Ag3SbO3 (I-43m)

This crystal was modelled from Na3SbO3 (I-43m) by replacing Na by Ag.

Method
PBEsol: plane-wave DFT (VASP), gave the structure
SevenNet-l3i5: machine-learned potential, relaxed for itself
r2SCAN: meta-GGA DFT (VASP), at the PBEsol geometry

Computing times, on virtual CPUs of a shared server
Method | k-points | One run
PBEsol (VASP) | 3×3×3 | 5.8 min on 1 CPU
r2SCAN (VASP) | 3×3×3 | 5.2 min on 4 CPUs
SevenNet-l3i5 | n/a | 1.3 s on 1 CPU
One run is the wall time to compute the 28-atom cell from scratch, at fixed geometry with those k-points, plus any analysis of its bands, orbitals and charges, which differs between methods.

A machine-learned potential finds that this structure, once disturbed, distorts and gains at least 76 meV per atom.

Properties
Property | PBEsol | SevenNet-l3i5 | r2SCAN
Band gap (eV) | 0.00 | n/a | 0.19
Formation energy (eV/atom) | −0.458 | −0.443 | n/a
Volume per atom (Å³) | 15.31 | 16.29 | n/a
Bulk modulus (GPa) | n/a | 57 | n/a

It has no band gap in PBEsol. In Quantum ESPRESSO, PBEsol gives a formation energy of −0.414 eV/atom.

Stability
At 0 K, SevenNet-l3i5 finds it unstable, with imaginary vibration at the zone centre (down to 152i cm⁻¹).

Structure
data_Ag3SbO3
_symmetry_space_group_name_H-M 'I-43m'
_symmetry_Int_Tables_number 217
_cell_length_a 9.499
_cell_length_b 9.499
_cell_length_c 9.499
_cell_angle_alpha 90
_cell_angle_beta 90
_cell_angle_gamma 90
loop_
_atom_site_label
_atom_site_fract_x
_atom_site_fract_y
_atom_site_fract_z
O1 0.1489 0.3611 0.3611
Ag1 0.1106 0.1106 0.3792
Sb1 0.3577 0.3577 0.3577

Ag has 5 O at 2.40 to 2.59 Å; Sb has 3 O at 1.98 Å.